Relaxed structures: CoGa2O4

In CoGa2O4, one Co atom in 4 was replaced by Al or Sb. All runs used one cell of 28 atoms, in which the atoms and the lattice relaxed.

CoGa2O4 (I41/amd), spin-polarized, relaxed in PBE (VASP):
{"group": "I4_1/amd", "origin": 2, "cell": {"a": 5.975, "c": 8.444}, "sites": [["Co", "4b", 0, 0.25, 0.375], ["Ga", "8c", 0, 0, 0], ["O", "16h", 0, 0.0222, 0.761]]}

Al substituting for Co in CoGa2O4 (I41/amd), 1 in 4, spin-polarized, relaxed in PBE (VASP):
{"group": "P-4m2", "cell": {"a": 5.954, "c": 8.48}, "sites": [["Al", "1b", 0.5, 0.5, 0], ["Co", "1d", 0, 0, 0.5], ["Co", "2g", 0, 0.5, 0.7482], ["Ga", "4j", 0, 0.2478, 0.1221], ["Ga", "4k", 0.2512, 0.5, 0.375], ["O", "4j", 0, 0.2291, 0.8877], ["O", "4j", 0, 0.2764, 0.3543], ["O", "4k", 0.246, 0.5, 0.1236], ["O", "4k", 0.2728, 0.5, 0.6135]]}

Sb substituting for Co in CoGa2O4 (I41/amd), 1 in 4, spin-polarized, relaxed in PBE (VASP):
{"group": "P-4m2", "cell": {"a": 6.077, "c": 8.558}, "sites": [["Co", "1d", 0, 0, 0.5], ["Co", "2g", 0, 0.5, 0.749], ["Ga", "4j", 0, 0.2405, 0.1314], ["Ga", "4k", 0.2467, 0.5, 0.3836], ["O", "4j", 0, 0.2272, 0.8884], ["O", "4j", 0, 0.2723, 0.3672], ["O", "4k", 0.2121, 0.5, 0.1461], ["O", "4k", 0.2769, 0.5, 0.6162], ["Sb", "1b", 0.5, 0.5, 0]]}
